Crystal record: TaNi3Si5 (Imm2)

The starting structure is that of NiSi2 (Fm-3m), with 1/6 of the Si replaced by Ta in one ordered arrangement.

r2SCAN: meta-GGA DFT (VASP), gave the structure
PBEsol: plane-wave DFT (VASP), relaxed for itself
MACE-MPA-0: machine-learned potential, relaxed for itself

Computing times, on virtual CPUs of a shared Intel Xeon server
Method | k-points | One run
r2SCAN (VASP) | 8×8×8 | not given
r2SCAN (GPAW) | 8×8×8 | 6.6 min on 8 CPUs
PBEsol (VASP) | 8×8×8 | not given
MS-PBEl (VASP) | 8×8×8 | not given
LAK (VASP) | 8×8×8 | not given
MACE-MPA-0 | n/a | under 1 s on 1 CPU
One run is the wall time to compute the 9-atom cell from scratch, at fixed geometry with those k-points, plus any analysis of its bands, orbitals and charges, which differs between methods.

The properties listed below are for a state with no moment on Ni. The density of states is a broadened average over interpolated bands, and can be 20% or more from the value at the Fermi level itself.

Method | Formation energy (eV/atom) | Volume per atom (Å³) | Bulk modulus (GPa) | Density of states at E_F (states/eV per atom)
r2SCAN | −0.306 | 13.83 | n/a | 0.41
PBEsol | −0.389 | 13.79 | n/a | 0.46
MACE-MPA-0 | −0.308 | 14.09 | 168 | n/a

It has no band gap in r2SCAN, and the states at the Fermi level are mainly Ni d and Ta d. The tight-binding model GFN1-xTB disagrees on the volume per atom, giving 15.29 Å³.

At 0 K, MACE-MPA-0 finds no imaginary vibration in a supercell of 72 atoms.

The crystal is orthorhombic (Imm2). Its primitive cell in fractional coordinates:
a, b, c = 3.824, 5.502, 6.8 Å; α, β, γ = 66.14°, 106.33°, 90°
Si 0.6672 0.5828 0.3344
Si 0.6687 0.0873 0.3374
Si 0 0.2414 0
Si 0.3328 0.9173 0.6656
Si 0.3313 0.4247 0.6626
Ni 0.1723 0.8353 0.3445
Ni 0.5 0.4821 0
Ni 0.8277 0.1798 0.6555
Ta 0 0.7494 0